Computed properties of RbNa2H3 (Immm)

The starting structure is a calculated one, made by putting other elements into a structure from the Materials Project or the Crystallography Open Database and relaxing it with the learned potential PET-OMat.

How was it computed?
Structure relaxed by HSE06 in the program VASP. Relaxed separately: r2SCAN (VASP), the machine-learned potential MACE-MPA-0 and PBEsol (GPAW).

Computing times, on virtual CPUs of a shared Intel Xeon server
Method | k-points | One run
HSE06 (VASP) | 4×4×4 | not given
PBEsol (GPAW) | 6×6×6 | 59 s on 2 CPUs
r2SCAN (VASP) | 6×6×6 | not given
N12-SX (VASP) | 4×4×4 | not given
MACE-MPA-0 | n/a | under 1 s on 1 CPU
One run is the wall time to compute the 6-atom cell from scratch, at fixed geometry with those k-points, plus any analysis of its bands, orbitals and charges, which differs between methods. Semilocal runs correct the energies, forces and stresses of HSE06 (VASP) for a coarse k-mesh, and a single run's time leaves them out.

The HSE06 k-mesh is coarse, which can put its gap about 0.05 eV off.

Where are the atoms?
The crystal is orthorhombic, Immm (No. 71), with a = 3.884 Å, b = 4.766 Å, c = 12.004 Å. Its sites are H 2c (0, 0, 1/2), 4j (1/2, 0, 0.2045); Na 4i (0, 0, 0.3111); Rb 2a (0, 0, 0). Rb has 8 H at 3.07 to 3.13 Å; Na has 5 H at 2.27 to 2.39 Å.

What is known of its stability?
At 0 K, PBEsol finds no imaginary vibration at the zone centre.

What does the calculation predict?
Property | HSE06 | r2SCAN | MACE-MPA-0 | PBEsol
Band gap (eV) | 4.07 | 3.55 | n/a | 2.93
Formation energy (eV/atom) | −0.197 | −0.269 | −0.228 | −0.194
Volume per atom (Å³) | 18.52 | 18.27 | 18.49 | 17.83
Bulk modulus (GPa) | n/a | n/a | 18 | 18
Harmonic-mean electron mass (m_e) | n/a | 0.680 | n/a | n/a
Harmonic-mean hole mass (m_e) | n/a | 1.77 | n/a | n/a
Shear modulus (GPa) | n/a | n/a | 12 | 13
Debye temperature from elasticity (K) | n/a | n/a | 302 | 315
Highest TO phonon at Γ (cm⁻¹) | n/a | n/a | 912 | 907

In HSE06 the valence edge is mainly H s; the conduction edge is mainly Rb s, Rb d and Na p.